Relaxed structures: CdZn4SSe4

In CdZn4SSe4, one Zn atom in 12 (site 1 of 4) was replaced by Ga or Sb. All runs used one cell of 30 atoms, in which the atoms and the lattice relaxed.

Ga substituting for Zn (site 1 of 4) in CdZn4SSe4 (Cm), 1 in 12, spin-polarized, relaxed in PBEsol (VASP):
30
Lattice="-6.048 3.4917 -0.0004 0 -6.9834 0.0007 0 -2.3296 16.4487" pbc="T T T"
Se -4.017 -4.666 0.968
Se -0.015 -4.666 0.968
Se -2.016 -1.148 0.97
Zn -4.029 -4.655 3.4
Zn -0.003 -4.655 3.4
Zn -2.016 -1.159 3.402
Se -2.016 -5.817 4.194
Se -4.033 -2.326 4.183
Se -6.047 1.166 4.182
Zn -2.016 -5.812 6.633
Zn -4.034 -2.325 6.624
Zn -6.045 1.167 6.624
Se -0.002 -6.982 7.421
Se -2.016 -3.483 7.421
Se -4.03 0.001 7.421
Zn -6.041 -3.492 9.859
Zn -2.016 -3.503 9.859
Zn -4.039 0 9.859
Se -4.032 -4.659 10.651
Se 0 -4.659 10.651
Se -2.016 -1.167 10.671
Zn -4.032 -4.66 13.096
Zn 0 -4.66 13.096
Ga -2.016 -1.169 13.219
S -2.016 -5.686 13.791
S -4.15 -2.401 13.791
S -5.93 1.091 13.791
Cd -2.016 -5.803 16.308
Cd -4.049 -2.342 16.308
Cd -6.031 1.149 16.308

Sb substituting for Zn (site 1 of 4) in CdZn4SSe4 (Cm), 1 in 12, spin-polarized, relaxed in PBEsol (VASP):
30
Lattice="-6.0704 3.5051 0.0012 0 -7.01 -0.0025 0 -2.331 16.5439" pbc="T T T"
Se -4.036 -4.679 0.99
Se -0.011 -4.68 0.99
Se -2.023 -1.151 0.994
Zn -4.043 -4.676 3.426
Zn -0.004 -4.676 3.426
Zn -2.023 -1.164 3.431
Se -2.023 -5.841 4.206
Se -4.047 -2.337 4.195
Se 0 -2.337 4.195
Zn -2.023 -5.837 6.65
Zn -4.046 -2.327 6.642
Zn -0.001 -2.327 6.642
Se -6.068 -3.498 7.423
Se -2.023 -3.498 7.42
Se -4.049 0.007 7.424
Zn -0.038 -7.034 9.867
Zn -2.023 -3.457 9.864
Zn -4.008 -0.024 9.869
Se -4.045 -4.674 10.621
Se -0.002 -4.674 10.621
Se -2.023 -1.169 10.716
Zn -4.045 -4.67 13.034
Zn -0.002 -4.67 13.034
Sb -2.024 -1.165 13.823
S -2.023 -5.476 13.913
S -4.361 -2.515 13.908
S -5.757 0.99 13.909
Cd -2.024 -5.817 16.441
Cd -4.059 -2.338 16.435
Cd -6.059 1.167 16.436
